Relaxed structures: TiNiAl5

In TiNiAl5, one Ni atom in 4 was replaced by Zn, Ag or Pt. All runs used one cell of 28 atoms, in which the atoms and the lattice relaxed.

TiNiAl5 (P4/mmm), relaxed in r2SCAN:
{"group": "P4/mmm", "cell": {"a": 4.048, "c": 6.497}, "sites": [["Al", "1c", 0.5, 0.5, 0], ["Al", "4i", 0, 0.5, 0.2958], ["Ni", "1b", 0, 0, 0.5], ["Ti", "1a", 0, 0, 0]]}

TiNiAl5 (P4/mmm), relaxed in PBEsol:
{"group": "P4/mmm", "cell": {"a": 4.04, "c": 6.49}, "sites": [["Al", "1c", 0.5, 0.5, 0], ["Al", "4i", 0, 0.5, 0.2955], ["Ni", "1b", 0, 0, 0.5], ["Ti", "1a", 0, 0, 0]]}

TiNiAl5 (P4/mmm), relaxed in HSE06:
{"group": "P4/mmm", "cell": {"a": 4.044, "c": 6.504}, "sites": [["Al", "1c", 0.5, 0.5, 0], ["Al", "4i", 0, 0.5, 0.2959], ["Ni", "1b", 0, 0, 0.5], ["Ti", "1a", 0, 0, 0]]}

TiNiAl5 (P4/mmm), relaxed in HISS:
{"group": "P4/mmm", "cell": {"a": 4.032, "c": 6.475}, "sites": [["Al", "1c", 0.5, 0.5, 0], ["Al", "4i", 0, 0.5, 0.2959], ["Ni", "1b", 0, 0, 0.5], ["Ti", "1a", 0, 0, 0]]}

Zn substituting for Ni in TiNiAl5 (P4/mmm), 1 in 4, relaxed in r2SCAN:
{"group": "I4/mmm", "cell": {"a": 8.146, "c": 13.057}, "sites": [["Al", "8f", 0.25, 0.25, 0.25], ["Al", "16n", 0, 0.2491, 0.3976], ["Al", "16n", 0, 0.2575, 0.1049], ["Ni", "2b", 0, 0, 0.5], ["Ni", "4c", 0, 0.5, 0], ["Ti", "4d", 0, 0.5, 0.25], ["Ti", "4e", 0, 0, 0.2489], ["Zn", "2a", 0, 0, 0]]}

Zn substituting for Ni in TiNiAl5 (P4/mmm), 1 in 4, relaxed in PBEsol:
{"group": "I4/mmm", "cell": {"a": 8.124, "c": 13.066}, "sites": [["Al", "8f", 0.25, 0.25, 0.25], ["Al", "16n", 0, 0.2491, 0.3976], ["Al", "16n", 0, 0.2572, 0.1049], ["Ni", "2b", 0, 0, 0.5], ["Ni", "4c", 0, 0.5, 0], ["Ti", "4d", 0, 0.5, 0.25], ["Ti", "4e", 0, 0, 0.2492], ["Zn", "2a", 0, 0, 0]]}

Zn substituting for Ni in TiNiAl5 (P4/mmm), 1 in 4, relaxed in HSE06:
{"group": "I4/mmm", "cell": {"a": 8.152, "c": 13.055}, "sites": [["Al", "8f", 0.25, 0.25, 0.25], ["Al", "16n", 0, 0.2488, 0.3976], ["Al", "16n", 0, 0.2585, 0.1048], ["Ni", "2b", 0, 0, 0.5], ["Ni", "4c", 0, 0.5, 0], ["Ti", "4d", 0, 0.5, 0.25], ["Ti", "4e", 0, 0, 0.2482], ["Zn", "2a", 0, 0, 0]]}

Zn substituting for Ni in TiNiAl5 (P4/mmm), 1 in 4, relaxed in HISS:
{"group": "I4/mmm", "cell": {"a": 8.131, "c": 12.98}, "sites": [["Al", "8f", 0.25, 0.25, 0.25], ["Al", "16n", 0, 0.2487, 0.3974], ["Al", "16n", 0, 0.2586, 0.1049], ["Ni", "2b", 0, 0, 0.5], ["Ni", "4c", 0, 0.5, 0], ["Ti", "4d", 0, 0.5, 0.25], ["Ti", "4e", 0, 0, 0.2481], ["Zn", "2a", 0, 0, 0]]}

Ag substituting for Ni in TiNiAl5 (P4/mmm), 1 in 4, relaxed in r2SCAN:
{"group": "I4/mmm", "cell": {"a": 8.182, "c": 13.074}, "sites": [["Ag", "2a", 0, 0, 0], ["Al", "8f", 0.25, 0.25, 0.25], ["Al", "16n", 0, 0.2484, 0.3977], ["Al", "16n", 0, 0.2611, 0.1063], ["Ni", "2b", 0, 0, 0.5], ["Ni", "4c", 0, 0.5, 0], ["Ti", "4d", 0, 0.5, 0.25], ["Ti", "4e", 0, 0, 0.2483]]}

Ag substituting for Ni in TiNiAl5 (P4/mmm), 1 in 4, relaxed in PBEsol:
{"group": "I4/mmm", "cell": {"a": 8.168, "c": 13.052}, "sites": [["Ag", "2a", 0, 0, 0], ["Al", "8f", 0.25, 0.25, 0.25], ["Al", "16n", 0, 0.2485, 0.3976], ["Al", "16n", 0, 0.261, 0.1064], ["Ni", "2b", 0, 0, 0.5], ["Ni", "4c", 0, 0.5, 0], ["Ti", "4d", 0, 0.5, 0.25], ["Ti", "4e", 0, 0, 0.2484]]}

Ag substituting for Ni in TiNiAl5 (P4/mmm), 1 in 4, relaxed in HSE06:
{"group": "I4/mmm", "cell": {"a": 8.177, "c": 13.088}, "sites": [["Ag", "2a", 0, 0, 0], ["Al", "8f", 0.25, 0.25, 0.25], ["Al", "16n", 0, 0.2481, 0.3978], ["Al", "16n", 0, 0.2614, 0.1062], ["Ni", "2b", 0, 0, 0.5], ["Ni", "4c", 0, 0.5, 0], ["Ti", "4d", 0, 0.5, 0.25], ["Ti", "4e", 0, 0, 0.2481]]}

Ag substituting for Ni in TiNiAl5 (P4/mmm), 1 in 4, relaxed in HISS:
{"group": "I4/mmm", "cell": {"a": 8.154, "c": 13.027}, "sites": [["Ag", "2a", 0, 0, 0], ["Al", "8f", 0.25, 0.25, 0.25], ["Al", "16n", 0, 0.2481, 0.3977], ["Al", "16n", 0, 0.2616, 0.1063], ["Ni", "2b", 0, 0, 0.5], ["Ni", "4c", 0, 0.5, 0], ["Ti", "4d", 0, 0.5, 0.25], ["Ti", "4e", 0, 0, 0.2482]]}

Pt substituting for Ni in TiNiAl5 (P4/mmm), 1 in 4, relaxed in r2SCAN:
{"group": "I4/mmm", "cell": {"a": 8.158, "c": 13.046}, "sites": [["Al", "8f", 0.25, 0.25, 0.25], ["Al", "16n", 0, 0.2491, 0.3981], ["Al", "16n", 0, 0.2578, 0.1048], ["Ni", "2b", 0, 0, 0.5], ["Ni", "4c", 0, 0.5, 0], ["Pt", "2a", 0, 0, 0], ["Ti", "4d", 0, 0.5, 0.25], ["Ti", "4e", 0, 0, 0.2496]]}

Pt substituting for Ni in TiNiAl5 (P4/mmm), 1 in 4, relaxed in PBEsol:
{"group": "I4/mmm", "cell": {"a": 8.145, "c": 13.023}, "sites": [["Al", "8f", 0.25, 0.25, 0.25], ["Al", "16n", 0, 0.249, 0.3979], ["Al", "16n", 0, 0.2579, 0.1051], ["Ni", "2b", 0, 0, 0.5], ["Ni", "4c", 0, 0.5, 0], ["Pt", "2a", 0, 0, 0], ["Ti", "4d", 0, 0.5, 0.25], ["Ti", "4e", 0, 0, 0.2495]]}

Pt substituting for Ni in TiNiAl5 (P4/mmm), 1 in 4, relaxed in HSE06:
{"group": "I4/mmm", "cell": {"a": 8.151, "c": 13.055}, "sites": [["Al", "8f", 0.25, 0.25, 0.25], ["Al", "16n", 0, 0.2489, 0.3982], ["Al", "16n", 0, 0.2577, 0.1047], ["Ni", "2b", 0, 0, 0.5], ["Ni", "4c", 0, 0.5, 0], ["Pt", "2a", 0, 0, 0], ["Ti", "4d", 0, 0.5, 0.25], ["Ti", "4e", 0, 0, 0.2498]]}

Pt substituting for Ni in TiNiAl5 (P4/mmm), 1 in 4, relaxed in HISS:
{"group": "I4/mmm", "cell": {"a": 8.129, "c": 12.992}, "sites": [["Al", "8f", 0.25, 0.25, 0.25], ["Al", "16n", 0, 0.249, 0.3981], ["Al", "16n", 0, 0.2577, 0.1048], ["Ni", "2b", 0, 0, 0.5], ["Ni", "4c", 0, 0.5, 0], ["Pt", "2a", 0, 0, 0], ["Ti", "4d", 0, 0.5, 0.25], ["Ti", "4e", 0, 0, 0.2499]]}
